Crystal record: HfAuGe (I4/mmm)

This crystal was modelled from HfCuGe (I4/mmm) by replacing Cu by Au.

How was it computed?
We optimised the atoms and lattice with plane-wave PBEsol in VASP, keeping the symmetry. For comparison we relaxed it with the machine-learned potential PET-MAD-S 1.6.

Computing times, on virtual CPUs of a shared server
Method | k-points | One run
PBEsol (VASP) | 10×10×10 | 3.6 min on 1 CPU
PET-MAD-S 1.6 | n/a | under 1 s on 1 CPU
One run is the wall time to compute the 6-atom cell from scratch, at fixed geometry with those k-points, plus any analysis of its bands, orbitals and charges, which differs between methods.

The density of states is a broadened average over interpolated bands, and can be 20% or more from the value at the Fermi level itself.

Where are the atoms?
The crystal is tetragonal (I4/mmm). Its primitive cell in JSON:
{"lattice_angstrom": [[0.0, -3.8943, 0.0], [-3.8943, 0.0, 0.0], [1.9472, -1.9472, -7.0192]], "species": ["Au", "Au", "Ge", "Ge", "Hf", "Hf"], "fractional": [[0.0, 0.5, 0.0], [0.5, 0.0, 0.0], [0.1407, 0.8593, 0.7186], [0.8593, 0.1407, 0.2814], [0.3293, 0.6707, 0.3414], [0.6707, 0.3293, 0.6586]]}

What is known of its stability?
At 0 K, PET-MAD-S 1.6 finds no imaginary vibration in a supercell of 24 atoms.

What does the calculation predict?
Formation energy (eV/atom): PBEsol gives −0.505, PET-MAD-S 1.6 gives −0.464
Volume per atom (Å³): PBEsol gives 17.74, PET-MAD-S 1.6 gives 18.04
Bulk modulus (GPa): PET-MAD-S 1.6 gives 145
Density of states at E_F (states/eV per atom): PBEsol gives 0.27

It has no band gap in PBEsol, and the states at the Fermi level are mainly Hf d and Au d.